Relaxed structures: Pb5Se2Te3

Films of Pb5Se2Te3 with (100) faces were cut to different thicknesses. Each has the bulk's composition, and bare surfaces. Indices refer to the conventional cell of the ordered crystal (Immm). On the cubic axes of the simpler crystal in which Se and Te aren't told apart, (100) is of the type {110}. The in-plane lattice was held at the bulk's, and all atoms relaxed.

Pb5Se2Te3 (Immm), relaxed in HSE06:
{"group": "Immm", "cell": {"a": 4.501, "b": 6.404, "c": 22.56}, "sites": [["Pb", "2b", 0, 0.5, 0.5], ["Pb", "4j", 0, 0.5, 0.105], ["Pb", "4j", 0, 0.5, 0.2934], ["Se", "4i", 0, 0, 0.2997], ["Te", "2c", 0, 0, 0.5], ["Te", "4i", 0, 0, 0.1031]]}

Pb5Se2Te3 (Immm), relaxed in r2SCAN+rVV10:
{"group": "Immm", "cell": {"a": 4.483, "b": 6.373, "c": 22.448}, "sites": [["Pb", "2b", 0, 0.5, 0.5], ["Pb", "4j", 0, 0.5, 0.105], ["Pb", "4j", 0, 0.5, 0.2932], ["Se", "4i", 0, 0, 0.2999], ["Te", "2c", 0, 0, 0.5], ["Te", "4i", 0, 0, 0.1033]]}

The (100) surface of Pb5Se2Te3 (Immm), 4.4 Å film, relaxed in HSE06 (doubtful: the cells may differ in a second way, such as a distortion that only some of them made, so their differences needn't come from the stated change):
20
Lattice="6.4037 0 0 0 22.5648 0 0 0 15.2249" pbc="T T F"
Te 3.201 0 6.439
Te 3.201 8.913 6.437
Te 3.201 13.651 6.437
Se 3.201 4.539 6.725
Pb -0.001 4.579 6.72
Pb -0.001 17.986 6.72
Se 3.201 18.026 6.725
Pb -0.001 8.982 6.782
Pb -0.001 13.582 6.782
Pb -0.001 0 6.885
Pb 3.201 11.282 8.34
Pb 3.201 2.3 8.443
Pb 3.201 20.265 8.443
Se -0.001 6.743 8.5
Pb 3.201 6.704 8.504
Se -0.001 15.822 8.5
Pb 3.201 15.861 8.504
Te -0.001 2.369 8.788
Te -0.001 11.282 8.786
Te -0.001 20.196 8.788

The (100) surface of Pb5Se2Te3 (Immm), 4.4 Å film, relaxed in PBEsol (doubtful: the cells may differ in a second way, such as a distortion that only some of them made, so their differences needn't come from the stated change):
20
Lattice="6.3289 0 0 0 22.2841 0 0 0 15.2249" pbc="T T F"
Te 3.164 0 6.361
Te 3.164 8.783 6.387
Te 3.164 13.501 6.387
Pb -0.001 4.519 6.741
Se 3.164 4.491 6.676
Pb -0.001 17.765 6.741
Se 3.164 17.793 6.676
Pb -0.001 8.88 6.838
Pb -0.001 13.404 6.838
Pb -0.001 0 6.94
Pb 3.164 11.142 8.284
Pb 3.164 2.262 8.387
Pb 3.164 20.022 8.387
Pb 3.164 6.623 8.484
Se -0.001 6.651 8.549
Se -0.001 15.633 8.549
Pb 3.164 15.661 8.484
Te -0.001 2.359 8.838
Te -0.001 19.925 8.838
Te -0.001 11.142 8.864

The (100) surface of Pb5Se2Te3 (Immm), 4.4 Å film, relaxed in r2SCAN (doubtful: the cells may differ in a second way, such as a distortion that only some of them made, so their differences needn't come from the stated change):
20
Lattice="6.4171 0 0 0 22.5947 0 0 0 15.2249" pbc="T T F"
Te 3.208 0 6.427
Te 3.208 8.915 6.437
Te 3.208 13.68 6.437
Se 3.208 4.545 6.733
Pb -0.001 4.588 6.706
Pb -0.001 18.007 6.706
Se 3.208 18.05 6.733
Pb -0.001 8.999 6.777
Pb -0.001 13.595 6.777
Pb -0.001 0 6.886
Pb 3.208 11.297 8.339
Pb 3.208 2.298 8.448
Pb 3.208 20.297 8.448
Pb 3.208 6.71 8.519
Se -0.001 6.752 8.492
Se -0.001 15.842 8.492
Pb 3.208 15.885 8.519
Te -0.001 2.383 8.788
Te -0.001 11.297 8.798
Te -0.001 20.212 8.788

The (100) surface of Pb5Se2Te3 (Immm), 4.4 Å film, relaxed in r2SCAN+rVV10 (doubtful: the cells may differ in a second way, such as a distortion that only some of them made, so their differences needn't come from the stated change):
20
Lattice="6.3724 0 0 0 22.4497 0 0 0 15.2249" pbc="T T F"
Te 3.186 0 6.401
Te 3.186 8.847 6.427
Te 3.186 13.603 6.427
Se 3.186 4.515 6.733
Pb -0.001 4.556 6.699
Pb -0.001 17.894 6.699
Se 3.186 17.935 6.733
Pb -0.001 8.953 6.783
Pb -0.001 13.497 6.783
Pb -0.001 0 6.898
Pb 3.186 11.225 8.327
Pb 3.186 2.272 8.442
Pb 3.186 20.178 8.442
Se -0.001 6.71 8.492
Pb 3.186 6.669 8.526
Se -0.001 15.74 8.492
Pb 3.186 15.781 8.526
Te -0.001 2.378 8.798
Te -0.001 11.225 8.824
Te -0.001 20.072 8.798

The (100) surface of Pb5Se2Te3 (Immm), 6.7 Å film, relaxed in HSE06 (doubtful: the cells may differ in a second way, such as a distortion that only some of them made, so their differences needn't come from the stated change):
30
Lattice="6.4037 0 0 0 22.5648 0 0 0 17.4498" pbc="T T F"
Te 3.226 0 6.447
Te 3.279 8.996 6.437
Te 3.279 13.569 6.437
Pb 6.046 0 6.559
Pb 0.426 4.603 6.616
Pb 0.426 17.962 6.616
Se 3.04 4.508 6.659
Pb 6.131 8.884 6.668
Pb 6.131 13.681 6.668
Se 3.04 18.057 6.659
Pb 3.201 2.315 8.725
Te 6.403 2.282 8.725
Pb 3.201 6.716 8.725
Se 6.403 6.732 8.725
Pb 3.201 11.282 8.725
Te 6.403 11.282 8.725
Pb 3.201 15.849 8.725
Se 6.403 15.833 8.725
Pb 3.201 20.25 8.725
Te 6.403 20.283 8.725
Se 3.362 4.508 10.791
Pb 5.976 4.603 10.834
Pb 0.271 8.884 10.782
Pb 0.271 13.681 10.782
Pb 5.976 17.962 10.834
Se 3.362 18.057 10.791
Pb 0.356 0 10.891
Te 3.176 0 11.003
Te 3.123 8.996 11.012
Te 3.123 13.569 11.012

The (100) surface of Pb5Se2Te3 (Immm), 6.7 Å film, relaxed in PBEsol (doubtful: the cells may differ in a second way, such as a distortion that only some of them made, so their differences needn't come from the stated change):
30
Lattice="6.3289 0 0 0 22.2841 0 0 0 17.4498" pbc="T T F"
Te 3.181 0 6.471
Te 3.223 8.886 6.459
Te 3.223 13.398 6.459
Pb 6.024 0 6.584
Pb 0.387 4.545 6.62
Pb 0.387 17.739 6.62
Se 3.022 4.45 6.671
Pb 6.113 8.766 6.695
Pb 6.113 13.518 6.695
Se 3.022 17.834 6.671
Pb 3.164 2.283 8.725
Te 6.328 2.256 8.725
Pb 3.164 6.628 8.725
Se 6.328 6.631 8.725
Pb 3.164 11.142 8.725
Te 6.328 11.142 8.725
Pb 3.164 15.656 8.725
Se 6.328 15.653 8.725
Pb 3.164 20.001 8.725
Te 6.328 20.028 8.725
Se 3.305 4.45 10.779
Pb 5.94 4.545 10.83
Pb 0.214 8.766 10.754
Pb 0.214 13.518 10.754
Pb 5.94 17.739 10.83
Se 3.305 17.834 10.779
Pb 0.303 0 10.866
Te 3.146 0 10.979
Te 3.105 8.886 10.991
Te 3.105 13.398 10.991

The (100) surface of Pb5Se2Te3 (Immm), 6.7 Å film, relaxed in r2SCAN (doubtful: the cells may differ in a second way, such as a distortion that only some of them made, so their differences needn't come from the stated change):
30
Lattice="6.4171 0 0 0 22.5947 0 0 0 17.4498" pbc="T T F"
Te 3.242 0 6.438
Te 3.29 9.004 6.431
Te 3.29 13.591 6.431
Pb 6.072 0 6.554
Pb 0.421 4.612 6.604
Pb 0.421 17.982 6.604
Se 3.048 4.514 6.659
Pb 6.152 8.888 6.665
Pb 6.152 13.707 6.665
Se 3.048 18.081 6.659
Pb 3.208 2.32 8.725
Te 6.416 2.293 8.725
Pb 3.208 6.718 8.725
Se 6.416 6.731 8.725
Pb 3.208 11.297 8.725
Te 6.416 11.297 8.725
Pb 3.208 15.876 8.725
Se 6.416 15.864 8.725
Pb 3.208 20.275 8.725
Te 6.416 20.302 8.725
Se 3.367 4.514 10.791
Pb 5.994 4.612 10.845
Pb 0.263 8.888 10.785
Pb 0.263 13.707 10.785
Pb 5.994 17.982 10.845
Se 3.367 18.081 10.791
Pb 0.343 0 10.896
Te 3.174 0 11.012
Te 3.126 9.004 11.019
Te 3.126 13.591 11.019

The (100) surface of Pb5Se2Te3 (Immm), 6.7 Å film, relaxed in r2SCAN+rVV10 (doubtful: the cells may differ in a second way, such as a distortion that only some of them made, so their differences needn't come from the stated change):
30
Lattice="6.3724 0 0 0 22.4497 0 0 0 17.4498" pbc="T T F"
Te 3.21 0 6.446
Te 3.254 8.949 6.437
Te 3.254 13.5 6.437
Pb 6.043 0 6.563
Pb 0.412 4.582 6.6
Pb 0.412 17.867 6.6
Se 3.043 4.483 6.661
Pb 6.123 8.827 6.671
Pb 6.123 13.623 6.671
Se 3.043 17.966 6.661
Pb 3.185 2.303 8.725
Te 6.372 2.28 8.725
Pb 3.185 6.674 8.725
Se 6.372 6.679 8.725
Pb 3.185 11.225 8.725
Te 6.372 11.225 8.725
Pb 3.185 15.776 8.725
Se 6.372 15.771 8.725
Pb 3.185 20.147 8.725
Te 6.372 20.169 8.725
Se 3.328 4.483 10.789
Pb 5.959 4.582 10.85
Pb 0.247 8.827 10.779
Pb 0.247 13.623 10.779
Pb 5.959 17.867 10.85
Se 3.328 17.966 10.789
Pb 0.328 0 10.887
Te 3.16 0 11.004
Te 3.116 8.949 11.013
Te 3.116 13.5 11.013

The (100) surface of Pb5Se2Te3 (Immm), 8.9 Å film, relaxed in HSE06 (doubtful: the cells may differ in a second way, such as a distortion that only some of them made, so their differences needn't come from the stated change):
40
Lattice="6.4037 0 0 0 22.5648 0 0 0 19.6748" pbc="T T F"
Te 3.229 0 6.271
Te 3.183 8.923 6.327
Te 3.183 13.642 6.327
Pb 0.01 0 6.601
Se 3.298 4.533 6.558
Pb 6.157 4.62 6.609
Pb 6.157 17.944 6.609
Se 3.298 18.032 6.558
Pb 6.378 8.928 6.698
Pb 6.378 13.637 6.698
Pb 3.217 2.28 8.322
Pb 3.192 11.282 8.287
Pb 3.217 20.285 8.322
Pb 3.133 6.688 8.418
Pb 3.133 15.877 8.418
Se 6.396 6.739 8.507
Se 6.396 15.826 8.507
Te 0.033 2.29 8.583
Te 0.033 20.275 8.583
Te 6.387 11.282 8.651
Te 3.217 0 11.023
Te 3.167 8.992 11.091
Te 3.167 13.572 11.091
Se 3.207 4.544 11.168
Se 3.207 18.021 11.168
Pb 0.066 4.595 11.257
Pb 0.066 17.97 11.257
Pb 0.008 0 11.387
Pb 6.386 9.003 11.353
Pb 6.386 13.562 11.353
Pb 3.226 2.354 12.976
Pb 3.226 20.211 12.976
Pb 3.447 6.662 13.066
Se 6.305 6.749 13.117
Pb 3.19 11.282 13.074
Se 6.305 15.815 13.117
Pb 3.447 15.903 13.066
Te 0.016 2.36 13.348
Te 0.016 20.205 13.348
Te 6.374 11.282 13.404

The (100) surface of Pb5Se2Te3 (Immm), 8.9 Å film, relaxed in PBEsol (doubtful: the cells may differ in a second way, such as a distortion that only some of them made, so their differences needn't come from the stated change):
40
Lattice="6.3289 0 0 0 22.2841 0 0 0 19.6748" pbc="T T F"
Te 3.179 0 6.285
Te 3.14 8.791 6.326
Te 3.14 13.493 6.326
Se 3.245 4.473 6.553
Se 3.245 17.811 6.553
Pb 0.007 0 6.721
Pb 6.141 4.558 6.736
Pb 6.141 17.726 6.736
Pb 6.306 8.809 6.811
Pb 6.306 13.475 6.811
Pb 3.175 2.264 8.344
Pb 3.155 11.142 8.279
Pb 3.175 20.02 8.344
Pb 3.117 6.587 8.448
Pb 3.117 15.697 8.448
Te 0.022 2.258 8.723
Se 6.309 6.651 8.656
Se 6.309 15.633 8.656
Te 0.022 20.026 8.723
Te 6.312 11.142 8.762
Te 3.179 0 10.913
Se 3.182 4.491 11.019
Te 3.141 8.884 10.952
Te 3.141 13.4 10.952
Se 3.182 17.794 11.019
Pb 0.045 4.555 11.227
Pb 0.045 17.729 11.227
Pb 6.316 8.878 11.331
Pb 6.316 13.406 11.331
Pb 0.007 0 11.396
Pb 3.186 2.333 12.864
Pb 3.351 6.584 12.939
Pb 3.351 15.7 12.939
Pb 3.186 19.951 12.864
Pb 3.155 11.142 12.954
Se 6.246 6.669 13.122
Se 6.246 15.615 13.122
Te 0.022 2.351 13.348
Te 0.022 19.933 13.348
Te 6.312 11.142 13.39

The (100) surface of Pb5Se2Te3 (Immm), 8.9 Å film, relaxed in r2SCAN (doubtful: the cells may differ in a second way, such as a distortion that only some of them made, so their differences needn't come from the stated change):
40
Lattice="6.4171 0 0 0 22.5947 0 0 0 19.6748" pbc="T T F"
Te 3.237 0 6.275
Te 3.19 8.926 6.319
Te 3.19 13.669 6.319
Pb 0.01 0 6.595
Se 3.303 4.538 6.561
Pb 6.17 4.635 6.609
Pb 6.17 17.96 6.609
Se 3.303 18.057 6.561
Pb 6.392 8.931 6.692
Pb 6.392 13.664 6.692
Pb 3.223 2.287 8.333
Pb 3.199 11.297 8.277
Pb 3.223 20.308 8.333
Pb 3.134 6.692 8.428
Pb 3.134 15.903 8.428
Se 6.409 6.749 8.522
Se 6.409 15.845 8.522
Te 0.034 2.298 8.583
Te 6.401 11.297 8.64
Te 0.034 20.297 8.583
Te 3.223 0 11.035
Te 3.172 9 11.091
Te 3.172 13.595 11.091
Se 3.215 4.548 11.152
Pb 0.073 4.605 11.247
Pb 0.073 17.99 11.247
Se 3.215 18.047 11.152
Pb 6.401 9.01 11.341
Pb 6.401 13.584 11.341
Pb 0.007 0 11.397
Pb 3.232 2.366 12.983
Pb 3.232 20.228 12.983
Pb 3.454 6.663 13.066
Se 6.321 6.76 13.113
Pb 3.197 11.297 13.08
Se 6.321 15.835 13.113
Pb 3.454 15.932 13.066
Te 0.017 2.371 13.355
Te 6.386 11.297 13.4
Te 0.017 20.223 13.355

The (100) surface of Pb5Se2Te3 (Immm), 8.9 Å film, relaxed in r2SCAN+rVV10 (doubtful: the cells may differ in a second way, such as a distortion that only some of them made, so their differences needn't come from the stated change):
40
Lattice="6.3724 0 0 0 22.4497 0 0 0 19.6748" pbc="T T F"
Te 3.211 0 6.296
Te 3.162 8.862 6.329
Te 3.162 13.588 6.329
Pb 0.013 0 6.64
Se 3.274 4.507 6.57
Se 3.274 17.943 6.57
Pb 6.15 4.604 6.657
Pb 6.348 8.872 6.734
Pb 6.348 13.578 6.734
Pb 6.15 17.846 6.657
Pb 3.175 11.225 8.288
Pb 3.2 2.278 8.357
Pb 3.2 20.171 8.357
Pb 3.125 6.643 8.451
Pb 3.125 15.806 8.451
Te 0.03 2.28 8.64
Se 6.354 6.707 8.584
Se 6.354 15.742 8.584
Te 0.03 20.17 8.64
Te 6.354 11.225 8.685
Te 3.203 0 10.989
Te 3.154 8.945 11.035
Te 3.154 13.505 11.035
Se 3.202 4.518 11.091
Se 3.202 17.932 11.091
Pb 0.059 4.582 11.224
Pb 0.059 17.868 11.224
Pb 6.356 8.946 11.317
Pb 6.356 13.503 11.317
Pb 0.009 0 11.387
Pb 3.208 2.353 12.941
Pb 3.208 20.097 12.941
Pb 3.407 6.621 13.017
Pb 3.172 11.225 13.035
Pb 3.407 15.829 13.017
Se 6.283 6.718 13.105
Se 6.283 15.731 13.105
Te 0.022 2.363 13.346
Te 0.022 20.087 13.346
Te 6.345 11.225 13.379
